Relaxed structures: SrHOCl

In SrHOCl, one Cl atom in 8 was replaced by Br, Te or I. All runs used one cell of 32 atoms, in which the atoms and the lattice relaxed.

SrHOCl (P63mc), relaxed in r2SCAN:
{"group": "P6_3mc", "cell": {"a": 4.152, "c": 9.942}, "sites": [["Cl", "2b", "1/3", "2/3", 0.6874], ["H", "2a", 0, 0, 0.3366], ["O", "2a", 0, 0, 0.4338], ["Sr", "2b", "1/3", "2/3", 0.9996]]}

Br substituting for Cl in SrHOCl (P63mc), 1 in 8, relaxed in r2SCAN:
{"group": "P3m1", "cell": {"a": 8.314, "c": 10.031}, "sites": [["Br", "1a", 0, 0, 0.3065], ["Cl", "1c", "2/3", "1/3", 0.8134], ["Cl", "3d", 0.0014, 0.5007, 0.3148], ["Cl", "3d", 0.1686, 0.3372, 0.8128], ["H", "1b", "1/3", "2/3", 0.1634], ["H", "1b", "1/3", "2/3", 0.6665], ["H", "3d", 0.3272, 0.1636, 0.1589], ["H", "3d", 0.3376, 0.1688, 0.6642], ["O", "1b", "1/3", "2/3", 0.0671], ["O", "1b", "1/3", "2/3", 0.5703], ["O", "3d", 0.3325, 0.1663, 0.0627], ["O", "3d", 0.334, 0.167, 0.568], ["Sr", "1a", 0, 0, 0.9902], ["Sr", "1c", "2/3", "1/3", 0.4993], ["Sr", "3d", 0.0001, 0.5001, 0.0017], ["Sr", "3d", 0.1679, 0.3358, 0.505]]}

Br substituting for Cl in SrHOCl (P63mc), 1 in 8, relaxed in PBEsol:
{"group": "P3m1", "cell": {"a": 8.228, "c": 9.937}, "sites": [["Br", "1a", 0, 0, 0.3051], ["Cl", "1c", "2/3", "1/3", 0.8124], ["Cl", "3d", 0.0018, 0.5009, 0.3137], ["Cl", "3d", 0.1687, 0.3374, 0.8116], ["H", "1b", "1/3", "2/3", 0.1656], ["H", "1b", "1/3", "2/3", 0.6688], ["H", "3d", 0.325, 0.1625, 0.161], ["H", "3d", 0.3382, 0.1691, 0.6661], ["O", "1b", "1/3", "2/3", 0.0671], ["O", "1b", "1/3", "2/3", 0.5703], ["O", "3d", 0.332, 0.166, 0.0626], ["O", "3d", 0.3341, 0.1671, 0.5677], ["Sr", "1a", 0, 0, 0.9887], ["Sr", "1c", "2/3", "1/3", 0.498], ["Sr", "3d", 0.0001, 0.5, 0.0013], ["Sr", "3d", 0.1679, 0.3359, 0.5044]]}

Te substituting for Cl in SrHOCl (P63mc), 1 in 8, spin-polarized, relaxed in r2SCAN:
{"group": "P3m1", "cell": {"a": 8.313, "c": 10.293}, "sites": [["Cl", "1c", "2/3", "1/3", 0.815], ["Cl", "3d", 0.0061, 0.5031, 0.32], ["Cl", "3d", 0.1717, 0.3434, 0.8136], ["H", "1b", "1/3", "2/3", 0.1619], ["H", "1b", "1/3", "2/3", 0.6723], ["H", "3d", 0.319, 0.1595, 0.1481], ["H", "3d", 0.3507, 0.1753, 0.6664], ["O", "1b", "1/3", "2/3", 0.068], ["O", "1b", "1/3", "2/3", 0.5785], ["O", "3d", 0.3339, 0.1669, 0.0547], ["O", "3d", 0.3381, 0.1691, 0.573], ["Sr", "1a", 0, 0, 0.9754], ["Sr", "1c", "2/3", "1/3", 0.4944], ["Sr", "3d", 0.0009, 0.5005, 0.0013], ["Sr", "3d", 0.1689, 0.3379, 0.516], ["Te", "1a", 0, 0, 0.2957]]}

Te substituting for Cl in SrHOCl (P63mc), 1 in 8, spin-polarized, relaxed in PBEsol:
{"group": "P3m1", "cell": {"a": 8.22, "c": 10.192}, "sites": [["Cl", "1c", "2/3", "1/3", 0.8138], ["Cl", "3d", 0.0078, 0.5039, 0.3187], ["Cl", "3d", 0.1727, 0.3453, 0.8127], ["H", "1b", "1/3", "2/3", 0.1647], ["H", "1b", "1/3", "2/3", 0.6747], ["H", "3d", 0.3133, 0.1567, 0.1501], ["H", "3d", 0.3549, 0.1774, 0.668], ["O", "1b", "1/3", "2/3", 0.0686], ["O", "1b", "1/3", "2/3", 0.5787], ["O", "3d", 0.3326, 0.1663, 0.0547], ["O", "3d", 0.3392, 0.1696, 0.5726], ["Sr", "1a", 0, 0, 0.9731], ["Sr", "1c", "2/3", "1/3", 0.4911], ["Sr", "3d", 0.0011, 0.5005, 0.0013], ["Sr", "3d", 0.1688, 0.3377, 0.5158], ["Te", "1a", 0, 0, 0.2942]]}

I substituting for Cl in SrHOCl (P63mc), 1 in 8, relaxed in r2SCAN:
{"group": "P3m1", "cell": {"a": 8.335, "c": 10.197}, "sites": [["Cl", "1c", "2/3", "1/3", 0.8143], ["Cl", "3d", 0.0047, 0.5023, 0.319], ["Cl", "3d", 0.1713, 0.3427, 0.8135], ["H", "1b", "1/3", "2/3", 0.1626], ["H", "1b", "1/3", "2/3", 0.6715], ["H", "3d", 0.3219, 0.1609, 0.1508], ["H", "3d", 0.3457, 0.1728, 0.6655], ["I", "1a", 0, 0, 0.3001], ["O", "1b", "1/3", "2/3", 0.0678], ["O", "1b", "1/3", "2/3", 0.5768], ["O", "3d", 0.3324, 0.1662, 0.0563], ["O", "3d", 0.3357, 0.1679, 0.5711], ["Sr", "1a", 0, 0, 0.977], ["Sr", "1c", "2/3", "1/3", 0.4965], ["Sr", "3d", 0.0006, 0.5003, 0.0023], ["Sr", "3d", 0.1695, 0.3391, 0.5127]]}

I substituting for Cl in SrHOCl (P63mc), 1 in 8, relaxed in PBEsol:
{"group": "P3m1", "cell": {"a": 8.245, "c": 10.099}, "sites": [["Cl", "1c", "2/3", "1/3", 0.8134], ["Cl", "3d", 0.0062, 0.5031, 0.318], ["Cl", "3d", 0.1721, 0.3441, 0.8126], ["H", "1b", "1/3", "2/3", 0.1652], ["H", "1b", "1/3", "2/3", 0.674], ["H", "3d", 0.3171, 0.1586, 0.1527], ["H", "3d", 0.3484, 0.1742, 0.6671], ["I", "1a", 0, 0, 0.2986], ["O", "1b", "1/3", "2/3", 0.0683], ["O", "1b", "1/3", "2/3", 0.5771], ["O", "3d", 0.3314, 0.1657, 0.0562], ["O", "3d", 0.3363, 0.1681, 0.5706], ["Sr", "1a", 0, 0, 0.9747], ["Sr", "1c", "2/3", "1/3", 0.4939], ["Sr", "3d", 0.0007, 0.5003, 0.0023], ["Sr", "3d", 0.1696, 0.3391, 0.5123]]}
